Zn3PI3 (Pm)

This crystal was derived from Cd3PI3 (Pm) by replacing Cd by Zn.

Structure relaxed by r2SCAN in our DFT code. Also run on that structure: the hybrid HSE06 (our DFT code). Relaxed separately: PBEsol (our DFT code) and the machine-learned potential PET-MAD-S 1.6+D3(BJ).

Computing times, on virtual CPUs of a shared AMD EPYC server
Method | k-points | One run
r2SCAN (our DFT code) | 3×5×3 | 42 s on 1 CPU
PBEsol (our DFT code) | 3×5×3 | 27 s on 1 CPU
GLLB-SC (GPAW) | 3×5×3 | not given
TASK (VASP) | 3×5×3 | not given
B1WC (VASP) | 2×3×2 | not given
HSE06 (our DFT code) | 2×3×2 | 41 s on 1 CPU
PET-MAD-S 1.6+D3(BJ) | n/a | under 1 s on 1 CPU
One run is the wall time to compute the 7-atom cell from scratch, at fixed geometry with those k-points, plus any analysis of its bands, orbitals and charges, which differs between methods.

Spin-orbit coupling is left out of the properties listed below, though the crystal holds I. The formation energy's elemental references include the I2 molecule and orthorhombic P.

Property | r2SCAN | HSE06 | PBEsol | PET-MAD-S 1.6+D3(BJ)
Band gap (eV) | 2.50 | 3.03 | 1.95 | n/a
Formation energy (eV/atom) | −0.661 | n/a | −0.560 | −0.711
Volume per atom (Å³) | 30.06 | n/a | 28.95 | 28.95
Mean static permittivity | 9.0 | n/a | 9.3 | n/a
Bulk modulus (GPa) | n/a | n/a | 29 | 31
Harmonic-mean electron mass (m_e) | 0.197 | n/a | 0.168 | n/a

In r2SCAN the gap is direct; the valence edge is mainly P p and I p.

At 0 K, r2SCAN finds no imaginary vibration at the zone centre.

data_Zn3PI3
_symmetry_space_group_name_H-M 'Pm'
_symmetry_Int_Tables_number 6
_cell_length_a 6.917
_cell_length_b 4.141
_cell_length_c 7.346
_cell_angle_alpha 90
_cell_angle_beta 90.12
_cell_angle_gamma 90
loop_
_atom_site_label
_atom_site_fract_x
_atom_site_fract_y
_atom_site_fract_z
P1 0.8788 0 0.2945
Zn1 0.0024 0 0.0048
Zn2 0.5474 0 0.2678
Zn3 0.9722 0.5 0.4046
I1 0.3782 0 0.9488
I2 0.8784 0.5 0.7896
I3 0.3768 0.5 0.453